Relaxed structures: Np3As4

The amount of Ti in Np3As4 was varied, by putting it in place of one Np atom in cells of 28 and 14 atoms. In each cell the atoms and the lattice relaxed.

Np3As4 (I-43d), spin-polarized, relaxed in PBEsol (our DFT code):
{"group": "I-43d", "cell": {"a": 8.354}, "sites": [["As", "16c", 0.0799, 0.0799, 0.0799], ["Np", "12a", 0, 0.25, 0.375]]}

Np3As4 (I-43d), spin-polarized, relaxed in r2SCAN (VASP):
{"group": "I-43d", "cell": {"a": 8.589}, "sites": [["As", "16c", 0.0785, 0.0785, 0.0785], ["Np", "12a", 0, 0.25, 0.375]]}

Ti substituting for Np in Np3As4 (I-43d), 8.33% Ti, spin-polarized, relaxed in PBEsol (our DFT code):
{"group": "P-4", "cell": {"a": 8.31, "c": 8.296}, "sites": [["As", "4h", 0.0788, 0.1699, 0.796], ["As", "4h", 0.079, 0.3307, 0.4541], ["As", "4h", 0.1829, 0.576, 0.0397], ["As", "4h", 0.3321, 0.5789, 0.7153], ["Np", "1b", 0, 0, 0.5], ["Np", "2g", 0, 0.5, 0.7481], ["Np", "4h", 0.1234, 0.2542, 0.1234], ["Np", "4h", 0.2534, 0.6245, 0.3733], ["Ti", "1c", 0.5, 0.5, 0]]}

Ti substituting for Np in Np3As4 (I-43d), 16.7% Ti, spin-polarized, relaxed in PBEsol (our DFT code):
{"group": "I-4", "cell": {"a": 8.277, "c": 8.198}, "sites": [["As", "8g", 0.0745, 0.3185, 0.0408], ["As", "8g", 0.0772, 0.1674, 0.7149], ["Np", "2d", 0, 0.5, 0.75], ["Np", "8g", 0.1229, 0.2505, 0.3759], ["Ti", "2a", 0, 0, 0]]}

Ti substituting for Np in Np3As4 (I-43d), 16.7% Ti, spin-polarized, relaxed in r2SCAN (VASP):
{"group": "I-4", "cell": {"a": 8.503, "c": 8.492}, "sites": [["As", "8g", 0.0718, 0.3112, 0.0388], ["As", "8g", 0.0743, 0.1706, 0.714], ["Np", "2d", 0, 0.5, 0.75], ["Np", "8g", 0.1221, 0.2516, 0.3758], ["Ti", "2a", 0, 0, 0]]}
